Relaxed structures: Sn4S3Se

In a sheet of Sn4S3Se, every Sn atom was replaced by Ge or Pb. Each began in the structure of Sn4S3Se, and the atoms and the in-plane lattice relaxed within its symmetry.

A sheet of Sn4S3Se, relaxed in rev-vdW-DF2 (Quantum ESPRESSO):
8
Lattice="4.346 0 0 0 4.0881 0 0 0 21.5861" pbc="T T F"
Sn 1.842 2.044 6.548
Se 4.226 0 6.734
S 2.065 2.044 9.161
Sn 3.828 0 9.465
Sn 0.479 2.044 12.173
S 2.239 0 12.48
S 0.067 2.044 14.765
Sn 2.638 0 15.061

A sheet of Ge4S3Se, relaxed in rev-vdW-DF2 (Quantum ESPRESSO) (doubtful):
8
Lattice="4.3138 0 0 0 3.7484 0 0 0 20.7777" pbc="T T F"
Ge 1.765 1.874 6.492
Se 4.307 0 6.572
S 2.15 1.874 8.879
Ge 3.769 0 9.106
Ge 0.513 1.874 11.692
S 2.129 0 11.947
S 4.278 1.874 14.071
Ge 2.658 0 14.307

A sheet of Pb4S3Se, relaxed in rev-vdW-DF2 (Quantum ESPRESSO):
8
Lattice="4.2552 0 0 0 4.2543 0 0 0 21.5251" pbc="T T F"
Se 3.205 0 6.306
Pb 1.076 2.127 6.37
S 1.077 2.127 9.142
Pb 3.198 0 9.205
Pb 1.052 2.127 12.349
S 3.187 0 12.413
S 1.067 2.127 15.109
Pb 3.159 0 15.16

A sheet of Ge4S3Se, held on the lattice of Sn4S3Se, relaxed in rev-vdW-DF2 (Quantum ESPRESSO):
8
Lattice="4.3421 0 0 0 4.0886 0 0 0 21.5861" pbc="T T F"
Ge 1.789 2.044 6.982
Se 0.074 0 7.054
S 2.254 2.044 9.326
Ge 3.799 0 9.537
Ge 0.504 2.044 12.103
S 2.058 0 12.324
S 4.225 2.044 14.431
Ge 2.665 0 14.63
